Computed properties of TlPbIBr2 (Cmc21)

This crystal was modelled from CsPbI3 (Cmcm) by replacing 66.7% of the I by Br in an ordered pattern, then replacing Cs by Tl.

How was it computed?
We optimised the atoms and lattice with plane-wave HSE06 in VASP, keeping the symmetry. We then ran revTPSS (VASP) on the result. For comparison we relaxed it with r2SCAN (VASP) and the machine-learned potential PET-OMat-S.

Computing times, on virtual CPUs of a shared Intel Xeon server
Method | k-points | One run
HSE06 (VASP) | 3×3×1 | 5.5 min on 4 CPUs
r2SCAN (VASP) | 6×6×2 | 3.9 min on 4 CPUs
revTPSS (VASP) | 6×6×2 | 10 min on 2 CPUs
PBE0 (VASP) | 3×3×1 | 3.2 min on 4 CPUs
PET-OMat-S | n/a | under 1 s on 1 CPU
One run is the wall time to compute the 10-atom cell from scratch, at fixed geometry with those k-points, plus any analysis of its bands, orbitals and charges, which differs between methods. Semilocal runs correct the energies, forces and stresses of HSE06 (VASP) for a coarse k-mesh, and a single run's time leaves them out.

Spin-orbit coupling is left out of the properties listed below, though the crystal holds I, Pb and Tl. The formation energy's elemental references include the Br2 molecule and the I2 molecule. The HSE06 k-mesh is coarse, which can put its gap about 0.1 eV off.

Where are the atoms?
The crystal is orthorhombic, Cmc21 (No. 36), with a = 4.544 Å, b = 15.090 Å, c = 11.196 Å. Its sites are Br 4a (0, 0.0786, 0.2450), 4a (0, 0.3627, 0.4424); I 4a (0, 0.3615, 0.0573); Tl 4a (0, 0.7376, 0.2602); Pb 4a (0, 0.0083, 0.9951). Tl has 5 Br at 3.31 to 3.87 and 3 I at 3.65 to 3.72 Å; Pb has 4 Br at 2.99 to 3.09 and 2 I at 3.25 Å.

What does the calculation predict?
Property | HSE06 | r2SCAN | PET-OMat-S | revTPSS
Band gap (eV) | 3.25 | 2.83 | n/a | 2.63
Formation energy (eV/atom) | −0.967 | −1.080 | −0.972 | n/a
Volume per atom (Å³) | 38.39 | 37.47 | 38.99 | n/a
Bulk modulus (GPa) | n/a | n/a | 15 | n/a
Harmonic-mean electron mass (m_e) | n/a | 0.430 | n/a | 0.431

What is known of its stability?
At 0 K, PET-OMat-S finds no imaginary vibration in a supercell of 40 atoms.